Relaxed structures: Ga5N2As2Sb

Films of Ga5N2As2Sb with (11-20) faces were cut to different thicknesses. Each has the bulk's composition, and bare surfaces. Indices refer to the conventional cell of the ordered crystal (R3m). The in-plane lattice was held at the bulk's, and all atoms relaxed.

Ga5N2As2Sb (R3m), relaxed in r2SCAN:
{"group": "R3m", "cell": {"a": 3.742, "c": 46.911}, "sites": [["As", "3a", 0, 0, 0.0586], ["As", "3a", 0, 0, 0.6534], ["Ga", "3a", 0, 0, 0.0074], ["Ga", "3a", 0, 0, 0.1824], ["Ga", "3a", 0, 0, 0.4128], ["Ga", "3a", 0, 0, 0.6024], ["Ga", "3a", 0, 0, 0.7984], ["N", "3a", 0, 0, 0.4541], ["N", "3a", 0, 0, 0.8398], ["Sb", "3a", 0, 0, 0.2407]]}

Ga5N2As2Sb (R3m), relaxed in PBEsol:
{"group": "R3m", "cell": {"a": 3.726, "c": 46.953}, "sites": [["As", "3a", 0, 0, 0.0586], ["As", "3a", 0, 0, 0.6533], ["Ga", "3a", 0, 0, 0.0075], ["Ga", "3a", 0, 0, 0.1824], ["Ga", "3a", 0, 0, 0.413], ["Ga", "3a", 0, 0, 0.6024], ["Ga", "3a", 0, 0, 0.7984], ["N", "3a", 0, 0, 0.4543], ["N", "3a", 0, 0, 0.8399], ["Sb", "3a", 0, 0, 0.2404]]}

Ga5N2As2Sb (R3m), relaxed in r2SCAN+D3(BJ):
{"group": "R3m", "cell": {"a": 3.722, "c": 46.739}, "sites": [["As", "3a", 0, 0, 0.3467], ["As", "3a", 0, 0, 0.9415], ["Ga", "3a", 0, 0, 0.2016], ["Ga", "3a", 0, 0, 0.3976], ["Ga", "3a", 0, 0, 0.5872], ["Ga", "3a", 0, 0, 0.8176], ["Ga", "3a", 0, 0, 0.9926], ["N", "3a", 0, 0, 0.1601], ["N", "3a", 0, 0, 0.5458], ["Sb", "3a", 0, 0, 0.7595]]}

The (11-20) surface of Ga5N2As2Sb (R3m), 3.7 Å film, relaxed in r2SCAN:
20
Lattice="15.7895 -0.0284 0 -0.8759 6.4241 0 0 0 14.8587" pbc="T T F"
Sb 3.953 1.958 5.889
As 0.096 5.19 6.018
As 13.053 2.201 6.077
Ga 2.189 6.11 6.953
Ga 15.122 3.075 7.095
Ga 6.236 2.538 7.168
Ga 12.13 0.382 7.421
Ga 9.176 1.442 7.431
Ga 11.692 3.594 7.437
N 6.91 4.289 7.354
Ga 8.738 4.654 7.428
N 9.432 6.393 7.358
N 7.348 1.077 7.505
N 9.87 3.181 7.5
Ga 5.798 5.75 7.691
Ga 14.684 6.287 7.763
Ga 2.627 2.898 7.905
As 0.534 1.978 8.841
As 12.615 5.414 8.782
Sb 3.515 5.17 8.97

The (11-20) surface of Ga5N2As2Sb (R3m), 3.7 Å film, relaxed in PBEsol:
20
Lattice="15.802 -0.0164 0 -0.8717 6.3936 0 0 0 14.8587" pbc="T T F"
Sb 3.962 1.943 5.877
As 0.119 5.149 6.005
As 13.08 2.193 6.07
Ga 2.183 6.096 6.987
Ga 15.132 3.075 7.127
Ga 6.226 2.537 7.172
Ga 12.143 0.388 7.428
Ga 9.179 1.444 7.43
Ga 11.707 3.585 7.431
N 6.913 4.282 7.351
Ga 8.743 4.641 7.428
N 9.446 6.373 7.36
N 7.349 1.085 7.508
N 9.882 3.176 7.499
Ga 5.791 5.734 7.687
Ga 14.696 6.272 7.732
Ga 2.619 2.899 7.872
As 12.644 5.39 8.788
As 0.555 1.952 8.854
Sb 3.526 5.139 8.981

The (11-20) surface of Ga5N2As2Sb (R3m), 3.7 Å film, relaxed in r2SCAN+D3(BJ):
20
Lattice="15.7272 -0.0246 0 -0.8709 6.3879 0 0 0 14.8587" pbc="T T F"
Sb 3.925 1.96 5.879
As 0.093 5.167 6.005
As 13.013 2.183 6.063
Ga 2.179 6.08 6.948
Ga 15.07 3.06 7.089
Ga 6.2 2.524 7.161
Ga 12.095 0.377 7.423
Ga 9.139 1.433 7.43
Ga 11.659 3.571 7.436
N 6.878 4.266 7.352
Ga 8.704 4.627 7.429
N 9.404 6.357 7.358
N 7.314 1.072 7.506
N 9.839 3.163 7.501
Ga 5.764 5.718 7.698
Ga 14.635 6.253 7.77
Ga 2.615 2.886 7.911
As 12.577 5.377 8.795
As 0.529 1.973 8.853
Sb 3.49 5.154 8.98

The (11-20) surface of Ga5N2As2Sb (R3m), 5.6 Å film, relaxed in r2SCAN:
30
Lattice="15.7895 -0.0284 0 -0.8759 6.4241 0 0 0 16.7174" pbc="T T F"
Sb 4.102 1.879 5.871
As -0.13 5.514 6.047
As 12.596 2.797 6.096
Ga 2.237 5.958 6.453
Ga 14.954 3.243 6.654
Ga 11.927 0.585 6.755
N 10.132 0.062 6.853
N 7.029 4.111 6.856
Ga 6.54 2.268 6.959
Ga 8.814 4.644 7.031
N 7.371 1.029 8.359
Ga 9.34 1.156 8.359
As 0.514 2.108 8.359
Ga 3.046 2.286 8.359
N 9.745 3.358 8.359
Ga 11.708 3.507 8.359
Sb 3.598 4.841 8.359
Ga 6.217 5.175 8.359
As 12.463 5.829 8.359
Ga 14.922 6.112 8.359
Ga 8.814 4.644 9.686
Ga 6.54 2.268 9.758
N 10.132 0.062 9.864
N 7.029 4.111 9.862
Ga 11.927 0.585 9.962
Ga 14.954 3.243 10.063
Ga 2.237 5.958 10.264
As 12.596 2.797 10.621
As -0.13 5.514 10.67
Sb 4.102 1.879 10.847

The (11-20) surface of Ga5N2As2Sb (R3m), 5.6 Å film, relaxed in PBEsol:
30
Lattice="15.802 -0.0164 0 -0.8717 6.3936 0 0 0 16.7174" pbc="T T F"
Sb 4.104 1.882 5.881
As -0.121 5.502 6.044
As 12.607 2.81 6.096
Ga 2.251 5.924 6.471
Ga 14.967 3.245 6.669
N 10.136 0.081 6.845
Ga 11.94 0.595 6.765
N 7.029 4.111 6.846
Ga 6.535 2.27 6.969
Ga 8.82 4.634 7.036
N 7.373 1.011 8.359
Ga 9.351 1.172 8.359
As 0.52 2.084 8.359
Ga 3.052 2.218 8.359
N 9.748 3.332 8.359
Ga 11.716 3.48 8.359
Sb 3.62 4.788 8.359
Ga 6.233 5.189 8.359
As 12.485 5.801 8.359
Ga 14.951 6.064 8.359
Ga 6.535 2.27 9.749
Ga 8.82 4.634 9.681
N 10.136 0.081 9.872
N 7.029 4.111 9.872
Ga 11.94 0.595 9.952
Ga 14.967 3.245 10.049
Ga 2.251 5.924 10.246
As 12.607 2.81 10.622
As -0.121 5.502 10.673
Sb 4.104 1.882 10.836

The (11-20) surface of Ga5N2As2Sb (R3m), 5.6 Å film, relaxed in r2SCAN+D3(BJ):
30
Lattice="15.7272 -0.0246 0 -0.8709 6.3879 0 0 0 16.7174" pbc="T T F"
Sb 4.082 1.875 5.867
As -0.132 5.489 6.044
As 12.547 2.79 6.092
Ga 2.23 5.922 6.451
Ga 14.899 3.226 6.651
Ga 11.886 0.583 6.752
N 10.092 0.066 6.853
N 6.996 4.091 6.857
Ga 6.508 2.251 6.959
Ga 8.781 4.616 7.03
N 7.338 1.015 8.359
Ga 9.307 1.161 8.359
As 0.514 2.098 8.359
Ga 3.037 2.265 8.359
N 9.708 3.33 8.359
Ga 11.67 3.483 8.359
Sb 3.584 4.816 8.359
Ga 6.193 5.165 8.359
As 12.419 5.8 8.359
Ga 14.871 6.076 8.359
Ga 8.781 4.616 9.687
Ga 6.508 2.251 9.758
N 10.092 0.066 9.864
N 6.996 4.091 9.861
Ga 11.886 0.583 9.966
Ga 14.899 3.226 10.066
Ga 2.23 5.922 10.267
As 12.547 2.79 10.625
As -0.132 5.489 10.674
Sb 4.082 1.875 10.851

The (11-20) surface of Ga5N2As2Sb (R3m), 7.4 Å film, relaxed in r2SCAN:
40
Lattice="15.7895 -0.0284 0 -0.8759 6.4241 0 0 0 18.576" pbc="T T F"
Sb 3.959 2.104 5.581
As 12.818 2.442 5.803
As -0.249 5.482 5.863
Ga 2.042 6.226 6.348
Ga 14.999 3.176 6.587
Ga 6.283 2.482 6.9
Ga 12.129 0.42 6.956
N 9.451 6.333 7.048
N 7.001 4.215 7.128
N 7.385 1.039 7.318
Ga 9.221 1.376 7.34
Ga 8.85 4.573 7.292
Ga 5.937 5.701 7.414
N 9.895 3.084 7.663
Ga 2.902 2.65 7.938
Ga 11.779 3.319 7.873
Ga 14.86 6.114 8.149
Sb 3.478 5.17 8.244
As 0.518 2.106 8.314
As 12.46 5.568 8.551
As 12.898 2.356 10.025
Sb 3.916 1.958 10.332
As 0.08 5.318 10.262
Ga 15.298 2.902 10.427
Ga 2.464 5.862 10.638
Ga 12.217 0.106 10.703
N 9.457 6.296 10.913
Ga 6.375 2.489 11.162
Ga 8.783 4.588 11.236
Ga 9.287 1.361 11.284
N 6.947 4.251 11.258
N 7.439 1.003 11.448
N 9.889 3.121 11.528
Ga 11.691 3.632 11.62
Ga 5.845 5.694 11.676
Ga 14.561 6.388 11.989
Ga 2.48 3.014 12.228
As 0.189 2.27 12.713
As 12.38 5.654 12.773
Sb 3.521 5.316 12.995

The (11-20) surface of Ga5N2As2Sb (R3m), 7.4 Å film, relaxed in PBEsol:
40
Lattice="15.802 -0.0164 0 -0.8717 6.3936 0 0 0 18.576" pbc="T T F"
Sb 3.979 2.103 5.574
As 12.843 2.425 5.787
As -0.249 5.463 5.847
Ga 2.039 6.215 6.369
Ga 15.008 3.178 6.612
Ga 6.275 2.479 6.928
Ga 12.151 0.429 6.996
N 7.005 4.206 7.144
N 9.471 6.313 7.06
N 7.388 1.043 7.338
Ga 8.854 4.562 7.307
Ga 9.226 1.375 7.35
Ga 5.928 5.681 7.433
N 9.908 3.078 7.659
Ga 11.794 3.31 7.842
Ga 2.905 2.632 7.915
Ga 14.881 6.086 8.136
As 0.529 2.091 8.33
Sb 3.472 5.154 8.265
As 12.488 5.532 8.59
As 12.924 2.336 9.986
As 0.093 5.288 10.246
Sb 3.908 1.957 10.311
Ga 15.316 2.889 10.44
Ga 12.229 0.113 10.734
Ga 2.469 5.829 10.661
N 9.473 6.275 10.917
Ga 6.364 2.484 11.143
N 6.952 4.24 11.238
Ga 8.79 4.572 11.226
Ga 9.29 1.366 11.269
N 7.441 1.009 11.432
N 9.907 3.116 11.516
Ga 11.715 3.626 11.58
Ga 5.839 5.676 11.648
Ga 14.572 6.375 11.964
Ga 2.475 3.019 12.207
As 0.187 2.266 12.729
As 12.408 5.622 12.789
Sb 3.544 5.3 13.002

The (11-20) surface of Ga5N2As2Sb (R3m), 7.4 Å film, relaxed in r2SCAN+D3(BJ):
40
Lattice="15.7272 -0.0246 0 -0.8709 6.3879 0 0 0 18.576" pbc="T T F"
Sb 3.957 2.097 5.58
As 12.757 2.441 5.805
As -0.244 5.458 5.859
Ga 2.04 6.196 6.353
Ga 14.936 3.165 6.586
Ga 6.251 2.465 6.938
Ga 12.086 0.422 6.957
N 9.417 6.299 7.066
N 6.972 4.189 7.17
Ga 8.817 4.548 7.332
N 7.35 1.033 7.385
Ga 9.184 1.366 7.392
Ga 5.906 5.664 7.468
N 9.861 3.067 7.721
Ga 2.884 2.631 7.927
Ga 11.745 3.296 7.896
Ga 14.813 6.084 8.144
As 0.512 2.099 8.315
Sb 3.45 5.141 8.262
As 12.426 5.542 8.549
As 12.862 2.348 10.027
Sb 3.886 1.947 10.314
As 0.077 5.293 10.261
Ga 15.248 2.89 10.432
Ga 2.449 5.825 10.649
Ga 12.181 0.102 10.68
N 9.425 6.261 10.856
Ga 6.342 2.47 11.108
Ga 9.252 1.354 11.244
N 6.915 4.227 11.191
Ga 8.748 4.56 11.184
N 7.408 0.995 11.406
N 9.853 3.105 11.51
Ga 11.65 3.616 11.619
Ga 5.815 5.659 11.638
Ga 14.5 6.359 11.99
Ga 2.476 3.002 12.223
As 0.192 2.264 12.718
As 12.321 5.635 12.772
Sb 3.522 5.291 12.996
